Relaxed structures: BiSbTe3

One point defect at a time was put into a sheet of BiSbTe3: Te vacancy (next to 1 Bi and 2 Sb); Bi vacancy; Te-on-Bi antisite. The perfect cell has 20 atoms. Its lattice was held, and the atoms relaxed.

A neutral Bi vacancy in a sheet of BiSbTe3, 20-atom cell, spin-polarized, relaxed in PBEsol (GPAW):
19
Lattice="4.2776 7.431 0 -8.5551 0 0 0 0 20.4689" pbc="T T F"
Te -2.139 3.103 6.241
Te 2.139 5.044 6.556
Te -7.847 1.205 6.779
Te -4.986 1.205 6.779
Sb -4.342 3.616 8.145
Sb 0.064 3.616 8.145
Bi -2.139 0.059 8.403
Te -2.139 2.673 10.242
Te -4.263 6.332 10.195
Te -0.015 6.332 10.195
Te -6.416 2.681 10.308
Sb 2.139 5.142 11.979
Bi -4.242 1.356 12.232
Bi -0.035 1.356 12.232
Sb -2.139 5.078 12.351
Te -2.139 0.036 13.937
Te -4.33 3.985 13.871
Te 0.052 3.985 13.871
Te -6.416 0.093 13.966
